Relaxed structures: Ru3CoNi2

Films of Ru3CoNi2 with (010) faces were cut to different thicknesses. Each has the bulk's composition, and bare surfaces. Indices refer to the conventional cell of the ordered crystal (Cm). The in-plane lattice was held at the bulk's, and all atoms relaxed.

The (010) surface of Ru3CoNi2 (Cm), 3.9 Å film, spin-polarized, relaxed in PBEsol:
18
Lattice="8.4332 -0.0031 0 -3.0178 6.47 0 0 0 15.6088" pbc="T T F"
Ru 6.547 1.05 6.621
Ni 2.692 3.276 6.613
Ru 5.008 4.342 6.619
Ru -1.145 5.379 6.591
Ni 1.226 6.439 6.594
Co 0.4 2.146 6.669
Ni -0.002 0.029 7.804
Ru 2.329 1.07 7.804
Ru 4.59 2.147 7.804
Ni -1.469 3.216 7.804
Ru 0.816 4.336 7.804
Co 3.077 5.378 7.804
Co 0.4 2.146 8.94
Ru 6.547 1.05 8.988
Ni 2.692 3.276 8.995
Ru 5.008 4.342 8.99
Ru -1.145 5.379 9.018
Ni 1.226 6.439 9.015

The (010) surface of Ru3CoNi2 (Cm), 5.2 Å film, spin-polarized, relaxed in PBEsol:
24
Lattice="8.4332 -0.0031 0 -3.0178 6.47 0 0 0 16.9132" pbc="T T F"
Ni 2.678 3.288 6.595
Ni 1.225 6.417 6.6
Ru 6.573 1.028 6.667
Co 0.381 2.139 6.709
Ru 5.004 4.367 6.736
Ru -1.153 5.383 6.685
Ru 2.322 1.117 7.671
Ru 4.608 2.126 7.658
Ru 0.802 4.296 7.723
Ni 0.008 0.051 7.848
Ni -1.482 3.199 7.791
Co 3.093 5.394 7.766
Co 0.385 2.161 9.147
Ni 2.716 3.284 9.065
Ni 1.226 6.432 9.123
Ru 6.527 1.06 9.19
Ru 5.03 4.35 9.242
Ru -1.117 5.363 9.255
Ru 2.297 1.134 10.178
Ru 4.572 2.146 10.228
Ru 0.848 4.265 10.246
Co 3.089 5.372 10.204
Ni 8.403 0.051 10.318
Ni -1.483 3.183 10.313

The (010) surface of Ru3CoNi2 (Cm), 6.5 Å film, spin-polarized, relaxed in PBEsol:
30
Lattice="8.4332 -0.0031 0 -3.0178 6.47 0 0 0 18.2175" pbc="T T F"
Ru 6.543 1.044 6.623
Ni 2.675 3.283 6.622
Ru 4.999 4.351 6.623
Ru -1.132 5.383 6.594
Ni 1.232 6.418 6.603
Co 0.398 2.149 6.721
Ru 4.612 2.148 7.695
Ni -0.01 0.027 7.798
Ru 2.322 1.087 7.754
Ni -1.488 3.214 7.793
Ru 0.809 4.315 7.759
Co 3.103 5.384 7.785
Ru 6.535 1.066 9.109
Co 0.392 2.152 9.109
Ni 2.689 3.261 9.109
Ru 4.995 4.322 9.109
Ru -1.118 5.391 9.109
Ni 1.237 6.446 9.109
Ni -0.01 0.027 10.42
Ni -1.488 3.214 10.424
Co 3.103 5.384 10.433
Ru 2.322 1.087 10.464
Ru 4.612 2.148 10.522
Ru 0.809 4.315 10.458
Co 0.398 2.149 11.497
Ru 6.543 1.044 11.595
Ni 2.675 3.283 11.596
Ru 4.999 4.351 11.594
Ru -1.132 5.383 11.624
Ni 1.232 6.418 11.615

The (010) surface of Ru3CoNi2 (Cm), 7.8 Å film, spin-polarized, relaxed in PBEsol:
36
Lattice="8.4332 -0.0031 0 -3.0178 6.47 0 0 0 19.5219" pbc="T T F"
Ru 6.572 1.027 6.634
Ni 2.681 3.295 6.613
Ru -1.149 5.384 6.611
Ni 1.241 6.413 6.614
Co 0.389 2.144 6.732
Ru 4.995 4.372 6.665
Ru 2.322 1.094 7.705
Ru 4.615 2.148 7.686
Ni -1.487 3.208 7.8
Ru 0.805 4.307 7.752
Co 3.096 5.384 7.807
Ni 0.002 0.038 7.85
Ru 6.522 1.052 9.105
Co 0.403 2.159 9.133
Ni 2.684 3.262 9.102
Ru 4.998 4.33 9.137
Ru -1.112 5.386 9.112
Ni 1.222 6.439 9.131
Ni 8.409 0.025 10.42
Ru 2.29 1.097 10.385
Ru 4.613 2.149 10.409
Ni -1.486 3.206 10.391
Ru 0.796 4.288 10.417
Co 3.111 5.392 10.389
Co 0.388 2.15 11.715
Ni 2.709 3.271 11.672
Ni 1.22 6.442 11.722
Ru 6.53 1.071 11.77
Ru 5.03 4.327 11.817
Ru -1.111 5.384 11.836
Co 3.096 5.377 12.79
Ni -0.026 0.061 12.909
Ru 2.287 1.138 12.857
Ru 4.576 2.148 12.911
Ni -1.467 3.179 12.907
Ru 0.847 4.263 12.888
